Relaxed structures: Ti4C3O

One point defect at a time was put into Ti4C3O: C vacancy (site 1 of 2); O vacancy. The perfect cell has 32 atoms. Its lattice was held, and the atoms relaxed.

Ti4C3O (Cmmm), relaxed in r2SCAN+D3(BJ):
{"group": "Cmmm", "cell": {"a": 6.094, "b": 8.58, "c": 3.026}, "sites": [["C", "2c", 0, 0.5, 0.5], ["C", "4e", 0.25, 0.25, 0], ["O", "2d", 0, 0, 0.5], ["Ti", "4g", 0.2379, 0.5, 0], ["Ti", "4j", 0, 0.2525, 0.5]]}

A neutral C vacancy (site 1 of 2) in Ti4C3O (Cmmm), 32-atom cell, relaxed in r2SCAN:
{"group": "Immm", "cell": {"a": 6.123, "b": 8.618, "c": 12.153}, "sites": [["C", "2d", 0, 0.5, 0], ["C", "4j", 0, 0.5, 0.2521], ["C", "16o", 0.249, 0.2512, 0.376], ["O", "2a", 0, 0, 0], ["O", "2c", 0, 0, 0.5], ["O", "4i", 0, 0, 0.2489], ["Ti", "4g", 0, 0.2531, 0], ["Ti", "4h", 0, 0.2382, 0.5], ["Ti", "8l", 0, 0.2557, 0.2506], ["Ti", "8m", 0.2353, 0.5, 0.1267], ["Ti", "8m", 0.2493, 0, 0.1302]]}

A neutral C vacancy (site 1 of 2) in Ti4C3O (Cmmm), 32-atom cell, relaxed in PBEsol:
{"group": "Immm", "cell": {"a": 6.076, "b": 8.549, "c": 12.068}, "sites": [["C", "2d", 0, 0.5, 0], ["C", "4j", 0, 0.5, 0.2522], ["C", "16o", 0.2491, 0.2512, 0.376], ["O", "2a", 0, 0, 0], ["O", "2c", 0, 0, 0.5], ["O", "4i", 0, 0, 0.2488], ["Ti", "4g", 0, 0.2528, 0], ["Ti", "4h", 0, 0.2379, 0.5], ["Ti", "8l", 0, 0.2552, 0.2506], ["Ti", "8m", 0.2367, 0.5, 0.1268], ["Ti", "8m", 0.2477, 0, 0.1301]]}

A neutral C vacancy (site 1 of 2) in Ti4C3O (Cmmm), 32-atom cell, relaxed in r2SCAN+D3(BJ):
{"group": "Immm", "cell": {"a": 6.094, "b": 8.58, "c": 12.103}, "sites": [["C", "2b", 0, 0.5, 0.5], ["C", "4j", 0, 0.5, 0.2479], ["C", "16o", 0.249, 0.2512, 0.124], ["O", "2a", 0, 0, 0], ["O", "2c", 0, 0, 0.5], ["O", "4i", 0, 0, 0.2511], ["Ti", "4g", 0, 0.2388, 0], ["Ti", "4h", 0, 0.2529, 0.5], ["Ti", "8l", 0, 0.2554, 0.2494], ["Ti", "8m", 0.2359, 0.5, 0.3733], ["Ti", "8m", 0.2496, 0, 0.3702]]}

A neutral O vacancy in Ti4C3O (Cmmm), 32-atom cell, relaxed in r2SCAN:
{"group": "Immm", "cell": {"a": 6.123, "b": 8.618, "c": 12.153}, "sites": [["C", "2b", 0, 0.5, 0.5], ["C", "2d", 0, 0.5, 0], ["C", "4j", 0, 0.5, 0.2504], ["C", "16o", 0.2495, 0.249, 0.1247], ["O", "2c", 0, 0, 0.5], ["O", "4i", 0, 0, 0.2515], ["Ti", "4g", 0, 0.2594, 0], ["Ti", "4h", 0, 0.2559, 0.5], ["Ti", "8l", 0, 0.2501, 0.2491], ["Ti", "8m", 0.2371, 0.5, 0.3714], ["Ti", "8m", 0.2406, 0.5, 0.1258]]}

A neutral O vacancy in Ti4C3O (Cmmm), 32-atom cell, relaxed in PBEsol:
{"group": "Immm", "cell": {"a": 6.076, "b": 8.549, "c": 12.068}, "sites": [["C", "2b", 0, 0.5, 0.5], ["C", "2d", 0, 0.5, 0], ["C", "4j", 0, 0.5, 0.2504], ["C", "16o", 0.2494, 0.249, 0.1246], ["O", "2c", 0, 0, 0.5], ["O", "4i", 0, 0, 0.2511], ["Ti", "4g", 0, 0.2592, 0], ["Ti", "4h", 0, 0.2552, 0.5], ["Ti", "8l", 0, 0.2497, 0.2491], ["Ti", "8m", 0.2378, 0.5, 0.3713], ["Ti", "8m", 0.242, 0.5, 0.1258]]}

A neutral O vacancy in Ti4C3O (Cmmm), 32-atom cell, relaxed in r2SCAN+D3(BJ):
{"group": "Immm", "cell": {"a": 6.094, "b": 8.58, "c": 12.103}, "sites": [["C", "2b", 0, 0.5, 0.5], ["C", "2d", 0, 0.5, 0], ["C", "4j", 0, 0.5, 0.2495], ["C", "16o", 0.2495, 0.249, 0.3753], ["O", "2a", 0, 0, 0], ["O", "4i", 0, 0, 0.2486], ["Ti", "4g", 0, 0.2558, 0], ["Ti", "4h", 0, 0.259, 0.5], ["Ti", "8l", 0, 0.2501, 0.2508], ["Ti", "8m", 0.2378, 0.5, 0.1284], ["Ti", "8m", 0.2409, 0.5, 0.3742]]}
